Monoclinic Cs2ZrBr5Cl from first principles

This crystal was derived from Cs2ZrCl6 (P-3m1) by replacing 83.3% of the Cl by Br in an ordered pattern.

The geometry is from r2SCAN (our DFT code, 500 eV cutoff) under symmetry constraints. Single-point runs followed with the hybrid HSE06 (VASP). Values from PBEsol (our DFT code) follow a separate relaxation.

Computing times, on virtual CPUs of a shared AMD EPYC server
Method | k-points | One run
r2SCAN (our DFT code) | 4×4×4 | 89 s on 1 CPU
PBEsol (our DFT code) | 4×4×4 | 38 s on 1 CPU
rMGGAC (VASP) | 4×4×4 | not given
HSE06 (VASP) | 2×2×3 | not given
DD-RSH-CAM (our DFT code) | 2×2×3 | 61 s on 1 CPU
One run is the wall time to compute the 9-atom cell from scratch, at fixed geometry with those k-points, plus any analysis of its bands, orbitals and charges, which differs between methods. One run of DD-RSH-CAM (our DFT code) leaves out the run for its permittivity.

The formation energy's elemental references include the Br2 molecule.

data_Cs2ZrBr5Cl
_symmetry_space_group_name_H-M 'Cm'
_symmetry_Int_Tables_number 8
_cell_length_a 13.207
_cell_length_b 7.666
_cell_length_c 6.356
_cell_angle_alpha 90
_cell_angle_beta 90
_cell_angle_gamma 90
loop_
_atom_site_label
_atom_site_fract_x
_atom_site_fract_y
_atom_site_fract_z
Br1 0.082 0.246 0.2366
Br2 0.4162 0.2554 0.7656
Cl1 0.8446 0 0.2243
Br3 0.1618 0 0.7654
Zr1 0.9977 0 0.004
Cs1 0.6668 0 0.7462
Cs2 0.3328 0 0.2559

At 0 K, r2SCAN finds no imaginary vibration at the zone centre.

Property | Method and value
Band gap (eV) | r2SCAN gives 3.20, HSE06 gives 3.98, PBEsol gives 2.77
Formation energy (eV/atom) | r2SCAN gives −2.080, PBEsol gives −1.859
Volume per atom (Å³) | r2SCAN gives 35.75, PBEsol gives 34.01
Mean static permittivity | r2SCAN gives 7.7, PBEsol gives 8.8
Bulk modulus (GPa) | PBEsol gives 11
Harmonic-mean electron mass (m_e) | PBEsol gives 1.740

In r2SCAN the gap is nearly direct; the valence edge is mainly Br p; the conduction edge is mainly Zr d. The hybrid DD-RSH-CAM in our DFT code disagrees on the band gap, giving 5.50 eV.